BaGe5 (P6/mmm)

This crystal was derived from BaSn5 (P6/mmm) by replacing Sn by Ge.

Method
Structure relaxed by r2SCAN in our DFT code. Relaxed separately: the hybrid HSE06 (our DFT code), PBEsol (our DFT code) and the machine-learned potential MACE-MPA-0.

Computing times, on virtual CPUs of a shared Intel Xeon server
Method | k-points | One run
r2SCAN (our DFT code) | 9×9×6 | 74 s on 1 CPU
PBEsol (our DFT code) | 9×9×6 | 25 s on 1 CPU
mBEEF (VASP) | 9×9×6 | not given
r2SCAN+rVV10 (VASP) | 9×9×6 | not given
HSE06 (our DFT code) | 7×7×5 | 2.3 min on 12 CPUs
MACE-MPA-0 | n/a | 1 s on 1 CPU
One run is the wall time to compute the 6-atom cell from scratch, at fixed geometry with those k-points, plus any analysis of its bands, orbitals and charges, which differs between methods.

A machine-learned potential finds that this structure, once disturbed, distorts and gains at least 6 meV per atom. HSE06 tends to make a metal's bands too wide and its moments too large, so a GGA is often nearer to measurement. The density of states is a broadened average over interpolated bands, and can be 20% or more from the value at the Fermi level itself.

Properties
Property | r2SCAN | HSE06 | PBEsol | MACE-MPA-0
Formation energy (eV/atom) | −0.119 | −0.118 | −0.249 | −0.156
Volume per atom (Å³) | 22.93 | 22.69 | 22.02 | 23.29
Bulk modulus (GPa) | n/a | n/a | 55 | 47
Density of states at E_F (states/eV per atom) | 0.30 | 0.29 | 0.32 | n/a
Highest phonon at Γ (cm⁻¹) | 221 | 202 | 211 | 167

It has no band gap in r2SCAN. It has none in HSE06 either. With 12×12×8 k-points in place of 9×9×6, r2SCAN gives a density of states at E_F of 0.37 states/eV per atom.

Stability
At 0 K, r2SCAN finds no imaginary vibration at the zone centre, though HSE06 finds a vibration that is very soft or unstable.

Structure
The crystal is hexagonal (P6/mmm). Its primitive cell in extended XYZ format, in Å:
6
Lattice="4.8017 0 0 -2.4008 4.1584 0 0 0 6.889" pbc="T T T"
Ge 2.401 1.386 5.627
Ge 0 0 0
Ge 2.401 1.386 1.262
Ge 0 2.772 1.262
Ge 0 2.772 5.627
Ba 0 0 3.445